Relaxed structures: Mg3Pd4Al

In Mg3Pd4Al, every Pd atom was replaced by Cu, Ag, Pt or Au. Each began in the structure of Mg3Pd4Al, and the atoms and the lattice relaxed within its symmetry.

Mg3Pd4Al (I4/mmm), relaxed in r2SCAN (our DFT code):
{"group": "I4/mmm", "cell": {"a": 4.406, "c": 12.575}, "sites": [["Al", "2b", 0, 0, 0.5], ["Mg", "2a", 0, 0, 0], ["Mg", "4e", 0, 0, 0.2507], ["Pd", "8g", 0, 0.5, 0.1196]]}

Mg3Pd4Al (I4/mmm), relaxed in PBEsol (our DFT code):
{"group": "I4/mmm", "cell": {"a": 4.325, "c": 12.916}, "sites": [["Al", "2b", 0, 0, 0.5], ["Mg", "2a", 0, 0, 0], ["Mg", "4e", 0, 0, 0.25], ["Pd", "8g", 0, 0.5, 0.1189]]}

Mg3Pd4Al (I4/mmm), relaxed in LDA (VASP):
{"group": "I4/mmm", "cell": {"a": 4.275, "c": 12.836}, "sites": [["Al", "2b", 0, 0, 0.5], ["Mg", "2a", 0, 0, 0], ["Mg", "4e", 0, 0, 0.2499], ["Pd", "8g", 0, 0.5, 0.1193]]}

Mg3Pd4Al (I4/mmm), relaxed in SG4 (VASP):
{"group": "I4/mmm", "cell": {"a": 4.376, "c": 12.619}, "sites": [["Al", "2b", 0, 0, 0.5], ["Mg", "2a", 0, 0, 0], ["Mg", "4e", 0, 0, 0.2503], ["Pd", "8g", 0, 0.5, 0.1194]]}

Mg3Pd4Al (I4/mmm), relaxed in HSE06 (our DFT code):
{"group": "I4/mmm", "cell": {"a": 4.391, "c": 12.773}, "sites": [["Al", "2b", 0, 0, 0.5], ["Mg", "2a", 0, 0, 0], ["Mg", "4e", 0, 0, 0.2504], ["Pd", "8g", 0, 0.5, 0.1191]]}

Mg3Cu4Al (I4/mmm), relaxed in PBEsol (our DFT code):
{"group": "I4/mmm", "cell": {"a": 4.336, "c": 12.247}, "sites": [["Al", "2b", 0, 0, 0.5], ["Cu", "8g", 0, 0.5, 0.1163], ["Mg", "2a", 0, 0, 0], ["Mg", "4e", 0, 0, 0.2524]]}

Mg3Cu4Al (I4/mmm), relaxed in SG4 (VASP):
{"group": "I4/mmm", "cell": {"a": 4.342, "c": 12.272}, "sites": [["Al", "2b", 0, 0, 0.5], ["Cu", "8g", 0, 0.5, 0.1165], ["Mg", "2a", 0, 0, 0], ["Mg", "4e", 0, 0, 0.2524]]}

Mg3Cu4Al (I4/mmm), relaxed in HSE06 (our DFT code):
{"group": "I4/mmm", "cell": {"a": 4.35, "c": 12.644}, "sites": [["Al", "2b", 0, 0, 0.5], ["Cu", "8g", 0, 0.5, 0.117], ["Mg", "2a", 0, 0, 0], ["Mg", "4e", 0, 0, 0.2529]]}

Mg3Ag4Al (I4/mmm), relaxed in PBEsol (our DFT code):
{"group": "I4/mmm", "cell": {"a": 4.59, "c": 13.002}, "sites": [["Ag", "8g", 0, 0.5, 0.1201], ["Al", "2b", 0, 0, 0.5], ["Mg", "2a", 0, 0, 0], ["Mg", "4e", 0, 0, 0.2522]]}

Mg3Ag4Al (I4/mmm), relaxed in SG4 (VASP):
{"group": "I4/mmm", "cell": {"a": 4.592, "c": 13.002}, "sites": [["Ag", "8g", 0, 0.5, 0.1201], ["Al", "2b", 0, 0, 0.5], ["Mg", "2a", 0, 0, 0], ["Mg", "4e", 0, 0, 0.2522]]}

Mg3Ag4Al (I4/mmm), relaxed in HSE06 (our DFT code):
{"group": "I4/mmm", "cell": {"a": 4.606, "c": 13.391}, "sites": [["Ag", "8g", 0, 0.5, 0.1203], ["Al", "2b", 0, 0, 0.5], ["Mg", "2a", 0, 0, 0], ["Mg", "4e", 0, 0, 0.2524]]}

Mg3Pt4Al (I4/mmm), relaxed in r2SCAN (our DFT code):
{"group": "I4/mmm", "cell": {"a": 4.149, "c": 14.052}, "sites": [["Al", "2b", 0, 0, 0.5], ["Mg", "2a", 0, 0, 0], ["Mg", "4e", 0, 0, 0.2487], ["Pt", "8g", 0, 0.5, 0.1185]]}

Mg3Pt4Al (I4/mmm), relaxed in PBEsol (our DFT code):
{"group": "I4/mmm", "cell": {"a": 4.129, "c": 14.084}, "sites": [["Al", "2b", 0, 0, 0.5], ["Mg", "2a", 0, 0, 0], ["Mg", "4e", 0, 0, 0.2488], ["Pt", "8g", 0, 0.5, 0.1185]]}

Mg3Pt4Al (I4/mmm), relaxed in SG4 (VASP):
{"group": "I4/mmm", "cell": {"a": 4.123, "c": 14.079}, "sites": [["Al", "2b", 0, 0, 0.5], ["Mg", "2a", 0, 0, 0], ["Mg", "4e", 0, 0, 0.2489], ["Pt", "8g", 0, 0.5, 0.1185]]}

Mg3Pt4Al (I4/mmm), relaxed in HSE06 (our DFT code):
{"group": "I4/mmm", "cell": {"a": 4.142, "c": 14.088}, "sites": [["Al", "2b", 0, 0, 0.5], ["Mg", "2a", 0, 0, 0], ["Mg", "4e", 0, 0, 0.2489], ["Pt", "8g", 0, 0.5, 0.1181]]}

Mg3Au4Al (I4/mmm), relaxed in PBEsol (our DFT code):
{"group": "I4/mmm", "cell": {"a": 4.568, "c": 12.952}, "sites": [["Al", "2b", 0, 0, 0.5], ["Au", "8g", 0, 0.5, 0.1199], ["Mg", "2a", 0, 0, 0], ["Mg", "4e", 0, 0, 0.2513]]}

Mg3Au4Al (I4/mmm), relaxed in LDA (VASP):
{"group": "I4/mmm", "cell": {"a": 4.53, "c": 12.799}, "sites": [["Al", "2b", 0, 0, 0.5], ["Au", "8g", 0, 0.5, 0.1204], ["Mg", "2a", 0, 0, 0], ["Mg", "4e", 0, 0, 0.2511]]}

Mg3Au4Al (I4/mmm), relaxed in SG4 (VASP):
{"group": "I4/mmm", "cell": {"a": 4.559, "c": 12.934}, "sites": [["Al", "2b", 0, 0, 0.5], ["Au", "8g", 0, 0.5, 0.1199], ["Mg", "2a", 0, 0, 0], ["Mg", "4e", 0, 0, 0.2513]]}

Mg3Au4Al (I4/mmm), relaxed in HSE06 (our DFT code):
{"group": "I4/mmm", "cell": {"a": 4.559, "c": 13.266}, "sites": [["Al", "2b", 0, 0, 0.5], ["Au", "8g", 0, 0.5, 0.1193], ["Mg", "2a", 0, 0, 0], ["Mg", "4e", 0, 0, 0.2517]]}

Mg3Ag4Al (I4/mmm), held on the lattice of Mg3Pd4Al, relaxed in r2SCAN (our DFT code):
{"group": "I4/mmm", "cell": {"a": 4.406, "c": 12.575}, "sites": [["Ag", "8g", 0, 0.5, 0.1219], ["Al", "2b", 0, 0, 0.5], ["Mg", "2a", 0, 0, 0], ["Mg", "4e", 0, 0, 0.2521]]}

Mg3Ag4Al (I4/mmm), held on the lattice of Mg3Pd4Al, relaxed in PBEsol (our DFT code):
{"group": "I4/mmm", "cell": {"a": 4.325, "c": 12.916}, "sites": [["Ag", "8g", 0, 0.5, 0.1214], ["Al", "2b", 0, 0, 0.5], ["Mg", "2a", 0, 0, 0], ["Mg", "4e", 0, 0, 0.2512]]}

Mg3Ag4Al (I4/mmm), held on the lattice of Mg3Pd4Al, relaxed in SG4 (VASP):
{"group": "I4/mmm", "cell": {"a": 4.376, "c": 12.62}, "sites": [["Ag", "8g", 0, 0.5, 0.1217], ["Al", "2b", 0, 0, 0.5], ["Mg", "2a", 0, 0, 0], ["Mg", "4e", 0, 0, 0.2516]]}

Mg3Ag4Al (I4/mmm), held on the lattice of Mg3Pd4Al, relaxed in HSE06 (our DFT code):
{"group": "I4/mmm", "cell": {"a": 4.392, "c": 12.773}, "sites": [["Ag", "8g", 0, 0.5, 0.1221], ["Al", "2b", 0, 0, 0.5], ["Mg", "2a", 0, 0, 0], ["Mg", "4e", 0, 0, 0.252]]}
